Orthorhombic La6Fe6As12P5 from first principles

The starting structure is that of La6Ni6P17 (I-43m), with Ni replaced by Fe, and the P on one of its sites replaced by As.

VASP relaxed the atoms and the lattice in PBE, with PBE PAW potentials (P, Fe_pv, As, La), a 520 eV cutoff, Gaussian smearing of 0.1 eV and 4×4×4 k-points along the computed cell's own vectors. The spins are collinear and spin–orbit coupling is left out, so no moment has an orbital part. An atom's moment is the part within a sphere round it, so the atoms' moments needn't add up to the cell's. In a test, such moments on V to Ni lay typically 0.2 to 0.4 μB from measured ordered moments. In a test, a search of spin orders like the one below ended with antiparallel spins for three in four known antiferromagnets, and with parallel ones for seven in eight ferromagnets.

Computing times, on virtual CPUs of a shared Intel Xeon server
Method | k-points | Work | Runs | Total CPU time
PBE (VASP) | 4×4×4 | 1 cell of 29 atoms, relaxed | 12 | 34 h
A total includes any relaxation, mostly from another method's geometry, and further runs for band edges, spin states, other properties or references, whose cells and meshes can differ.

A machine-learned potential finds that the relaxed structure, once disturbed, distorts and gains about 13 meV per atom or more. The PBE formation energy is against the pure elements, each relaxed by the same method, and has no fitted corrections. In a test on known compounds, such values lay typically 0.05 eV per atom from measured enthalpies, and over 0.18 in one case of ten. It doesn't show whether the crystal is stable against other compounds.

The crystal is orthorhombic (Fmm2). Its 29-atom cell in POSCAR format:
La6Fe6As12P5
1.0
-5.3332 5.2654 5.3332
5.235 -5.2654 5.235
5.3332 5.2654 -5.3332
P Fe As La
5 6 12 6
Direct
0.9964 0 0.9964
0.5985 0.6101 0.5985
0.9885 0.3899 0.9885
0.3987 0 0.0024
0.0024 0 0.3987
0.8015 0.5 0.3015
0.2168 0.7233 0.4945
0.7712 0.2767 0.4934
0.4934 0.2767 0.7712
0.4945 0.7233 0.2168
0.3015 0.5 0.8015
0.3685 0.3745 0.5866
0.0114 0.2398 0.6293
0.2374 0 0.6225
0.7519 0.3832 0.7519
0.3895 0.7602 0.7716
0.5866 0.3745 0.3685
0.994 0.6255 0.212
0.7716 0.7602 0.3895
0.6293 0.2398 0.0114
0.212 0.6255 0.994
0.3687 0.6168 0.3687
0.6225 0 0.2374
0.7084 0 0.7084
0.284 0.2833 0
0.7167 0.7167 0.0007
0 0.2833 0.284
0.0007 0.7167 0.7167
0.2836 0 0.2836

Spin moments in μB, in the same order of atoms:
PBE: 0.00 0.00 0.00 0.00 0.00 1.56 1.53 1.53 −1.53 −1.53 −1.56 0.03 0.00 0.00 0.00 0.00 −0.03 −0.03 0.00 0.00 0.03 0.00 0.00 0.00 0.03 0.03 −0.03 −0.03 0.00

Net spin moment of the 29-atom cell: PBE gives 0.00 μB
Formation energy: PBE gives −0.624 eV/atom
Volume: PBE gives 20.28 Å³ per atom

In PBE the state given has antiparallel spins that cancel, and no gap or one of under 0.1 eV. Its spins started with sizes of 3 μB on Fe. The crystal was first relaxed from a start with parallel spins, and two other patterns of signs were then tried at that geometry. The lower lay 17 meV per atom of Fe below the first state, so it was relaxed in its turn and is the one given. The first had parallel spins, with a net moment of 10.54 μB for this cell. An order that wasn't tried may lie lower. The relaxation kept the symmetry of the atoms and their starting spins. Any distortions of under 0.02 Å were then averaged out. The crystal started in the space group I-43m and ended in Fmm2. That change may belong to this one state at 0 K, and need not be seen in a sample.